ScSb2CoO6 (C2/c)

The starting structure is that of ScBiO3 (Cc), with the Sc on one of its sites replaced by Co, and Bi replaced by Sb.

VASP relaxed the atoms and the lattice in PBE+U, with PBE PAW potentials (O, Sc_sv, Co, Sb), a 520 eV cutoff, Gaussian smearing of 0.05 eV, U = 3.32 eV on Co d and 5×5×3 k-points along the computed cell's own vectors. r2SCAN was run once at that geometry, with no U, from the same starting spins. The spins are collinear and spin–orbit coupling is left out, so no moment has an orbital part. An atom's moment is the part within a sphere round it, so the atoms' moments needn't add up to the cell's. In a test, such moments on V to Ni lay typically 0.2 to 0.4 μB from measured ordered moments. In a test, a search of spin orders like the one below ended with antiparallel spins for three in four known antiferromagnets, and with parallel ones for seven in eight ferromagnets.

Computing times, on virtual CPUs of a shared server
Method | k-points | Work | Runs | Total CPU time
PBE+U (VASP) | 5×5×3 | 1 cell of 20 atoms, relaxed | 14 | 6.3 h
r2SCAN (VASP) | 5×5×3 | 1 cell of 20 atoms, fixed geometry | 1 | 90 min
A total includes any relaxation, mostly from another method's geometry, and further runs for band edges, spin states, other properties or references, whose cells and meshes can differ.

The PBE+U formation energy is against the pure elements, each relaxed by the same method but with no U on Co. It includes the fitted corrections of Wang et al. (2021) that the Materials Project uses: −0.687 eV for each O and −1.638 eV for each Co. In a test on known compounds, such values lay typically 0.05 eV per atom from measured enthalpies, and over 0.18 in one case of ten. It doesn't show whether the crystal is stable against other compounds.

Net spin moment of the 20-atom cell: PBE+U gives 0.00 μB, r2SCAN gives 0.00 μB
Formation energy: PBE+U gives −2.093 eV/atom
Volume: PBE+U gives 13.42 Å³ per atom

In PBE+U the state given has antiparallel spins that cancel, and a gap at the computed k-points. Its spins started with sizes of 4 μB on Co. The crystal was first relaxed from a start with parallel spins, and one other pattern of signs was then tried at that geometry. That lay 16 meV per atom of Co below the first state, so it was relaxed in its turn and is the one given. The first had parallel spins, with a net moment of 8.00 μB for this cell. An order that wasn't tried may lie lower. The same was done from low starting moments on Co, which ended 21 meV per atom higher, with no moment on Co. The relaxation kept the symmetry of the atoms and their starting spins. Any distortions of under 0.02 Å were then averaged out. The crystal started in the space group Cc and ended in C2/c. That change may belong to this one state at 0 K, and need not be seen in a sample.

The crystal is monoclinic (C2/c). Its 20-atom cell in POSCAR format:
ScSb2CoO6
1.0
4.9366 -2.9149 0.0322
4.9366 2.9149 0.0322
-3.1915 0 9.3038
O Sc Co Sb
12 2 2 4
Direct
0.7016 0.6133 0.3695
0.7841 0.8942 0.6605
0.249 0.9083 0.5901
0.7333 0.0739 0.4123
0.0881 0.1982 0.8419
0.369 0.2806 0.1329
0.8942 0.7841 0.1605
0.2806 0.369 0.6329
0.0739 0.7333 0.9123
0.6133 0.7016 0.8695
0.1982 0.0881 0.3419
0.9083 0.249 0.0901
0.7336 0.2487 0.2512
0.2487 0.7336 0.7512
0.4911 0.9911 0.5012
0.9911 0.4911 0.0012
0.0172 0.6837 0.3633
0.6837 0.0172 0.8633
0.9651 0.2986 0.6391
0.2986 0.9651 0.1391

Spin moments in μB, in the same order of atoms:
PBE+U: 0.06 0.16 0.06 0.06 −0.16 −0.06 −0.16 0.06 −0.06 −0.06 0.16 −0.06 0.00 0.00 3.06 −3.06 −0.01 0.01 −0.01 0.01
r2SCAN: 0.06 0.18 0.06 0.06 −0.18 −0.06 −0.18 0.06 −0.06 −0.06 0.18 −0.06 0.00 0.00 3.01 −3.01 −0.01 0.01 −0.01 0.01